Relaxed structures: Y2ScAlO6

In Y2ScAlO6, every Y atom was replaced by In or La. Each began in the structure of Y2ScAlO6, and the atoms and the lattice relaxed within its symmetry.

In2ScAlO6 (P4/mmm), unstable to distortion according to a learned potential, relaxed in PBE (VASP):
{"group": "P4/mmm", "cell": {"a": 3.925, "c": 7.711}, "sites": [["Al", "1a", 0, 0, 0], ["In", "2h", 0.5, 0.5, 0.2336], ["O", "2e", 0, 0.5, 0.5], ["O", "2f", 0, 0.5, 0], ["O", "2g", 0, 0, 0.2329], ["Sc", "1b", 0, 0, 0.5]]}

La2ScAlO6 (P4/mmm), held on the lattice of Y2ScAlO6, relaxed in PBE (VASP):
{"group": "P4/mmm", "cell": {"a": 3.897, "c": 7.663}, "sites": [["Al", "1a", 0, 0, 0], ["La", "2h", 0.5, 0.5, 0.2422], ["O", "2e", 0, 0.5, 0.5], ["O", "2f", 0, 0.5, 0], ["O", "2g", 0, 0, 0.2346], ["Sc", "1b", 0, 0, 0.5]]}
